Mo3Ni5 (Pmm2)

Mo3Ni5 was built from Mo3Pd5 (Pmm2) by replacing Pd by Ni.

The geometry is from r2SCAN (our DFT code, 500 eV cutoff) under symmetry constraints. Values from the hybrid HSE06 (our DFT code), PBEsol (our DFT code) and the machine-learned potential PET-OMat-S follow a separate relaxation.

Computing times, on virtual CPUs of a shared AMD EPYC server
Method | k-points | One run
r2SCAN (our DFT code) | 10×7×7 | 2 min on 1 CPU
r2SCAN (VASP) | 10×7×7 | not given
PBEsol (our DFT code) | 10×7×7 | 2.3 min on 1 CPU
r2SCAN (our DFT code, second run) | 10×7×7 | 68 s on 1 CPU
HSE06 (our DFT code) | 8×6×6 | 3.2 min on 8 CPUs
PET-OMat-S | n/a | under 1 s on 1 CPU
One run is the wall time to compute the 8-atom cell from scratch, at fixed geometry with those k-points, plus any analysis of its bands, orbitals and charges, which differs between methods.

The properties listed below are for a state with no moment on Ni. HSE06 tends to make a metal's bands too wide and its moments too large, so a GGA is often nearer to measurement. The density of states is a broadened average over interpolated bands, and can be 20% or more from the value at the Fermi level itself.

Orthorhombic, Pmm2 (No. 25), with a = 3.493 Å, b = 5.272 Å, c = 5.380 Å
Mo 1a (0, 0, 0.981), 2h (1/2, 0.253, 0.269)
Ni 1a (0, 0, 0.517), 1b (0, 1/2, 0.991), 1b (0, 1/2, 0.524), 2h (1/2, 0.254, 0.752)

At 0 K, PET-OMat-S finds no imaginary vibration in a supercell of 64 atoms. In r2SCAN it is unstable against its elements.

Property | Method and value
Formation energy (eV/atom) | r2SCAN gives 0.096, HSE06 gives 0.216, PBEsol gives 0.032, PET-OMat-S gives 0.041
Volume per atom (Å³) | r2SCAN gives 12.38, HSE06 gives 12.28, PBEsol gives 12.24, PET-OMat-S gives 12.64
Bulk modulus (GPa) | PET-OMat-S gives 215
Density of states at E_F (states/eV per atom) | r2SCAN gives 1.10, HSE06 gives 0.68, PBEsol gives 1.14

It has no band gap in r2SCAN, and the states at the Fermi level are mainly Ni d and Mo d. It has none in HSE06 either. The force field EAM has no result, as it relaxes the crystal to another structure.